Relaxed structures: VMo2TaC4

Biaxial strain was applied to VMo2TaC4 in the (10-10) plane. Positive strain is tensile. The atoms and the rest of the lattice relaxed, so that the only stress is the imposed one.

VMo2TaC4 (R3m), -1.5% biaxial strain in the (10-10) plane, relaxed in PBE (VASP):
{"group": "Cm", "cell": {"a": 5.412, "b": 3.044, "c": 10.001, "beta": 100.62}, "sites": [["C", "2a", 0.123, 0, 0.3672], ["C", "2a", 0.1248, 0.5, 0.8751], ["C", "2a", 0.3733, 0.5, 0.6194], ["C", "2a", 0.3767, 0, 0.1347], ["Mo", "2a", 0.2534, 0, 0.7527], ["Mo", "2a", 0.494, 0, 0.4883], ["Ta", "2a", 0.4987, 0.5, 0.0037], ["V", "2a", 0.2561, 0.5, 0.2591]]}

VMo2TaC4 (R3m), -3% biaxial strain in the (10-10) plane, relaxed in PBE (VASP):
{"group": "Cm", "cell": {"a": 5.482, "b": 2.997, "c": 9.87, "beta": 101.26}, "sites": [["C", "2a", 0.1244, 0.5, 0.8648], ["C", "2a", 0.1264, 0, 0.3806], ["C", "2a", 0.3756, 0.5, 0.6329], ["C", "2a", 0.3763, 0, 0.1252], ["Mo", "2a", 0.005, 0.5, 0.5118], ["Mo", "2a", 0.2472, 0.5, 0.2477], ["Ta", "2a", 0.0029, 0, 0.9961], ["V", "2a", 0.2421, 0, 0.7409]]}

VMo2TaC4 (R3m), -4.5% biaxial strain in the (10-10) plane, relaxed in PBE (VASP):
{"group": "Cm", "cell": {"a": 5.569, "b": 2.951, "c": 9.743, "beta": 102.02}, "sites": [["C", "2a", 0.1256, 0.5, 0.8643], ["C", "2a", 0.1262, 0, 0.3808], ["C", "2a", 0.3737, 0.5, 0.6326], ["C", "2a", 0.3778, 0, 0.1256], ["Mo", "2a", 0.003, 0.5, 0.5118], ["Mo", "2a", 0.2489, 0.5, 0.2485], ["Ta", "2a", 0.0044, 0, 0.9959], ["V", "2a", 0.2403, 0, 0.7405]]}

VMo2TaC4 (R3m), -4.5% biaxial strain in the (10-10) plane, other dimensions held, relaxed in PBE (VASP):
{"group": "Cm", "cell": {"a": 5.352, "b": 2.951, "c": 9.696, "beta": 100.6}, "sites": [["C", "2a", 0.1237, 0, 0.3664], ["C", "2a", 0.1245, 0.5, 0.8749], ["C", "2a", 0.3735, 0.5, 0.6192], ["C", "2a", 0.3764, 0, 0.1369], ["Mo", "2a", 0.2524, 0, 0.7508], ["Mo", "2a", 0.4954, 0, 0.4894], ["Ta", "2a", 0.4986, 0.5, 0.0051], ["V", "2a", 0.2556, 0.5, 0.2572]]}
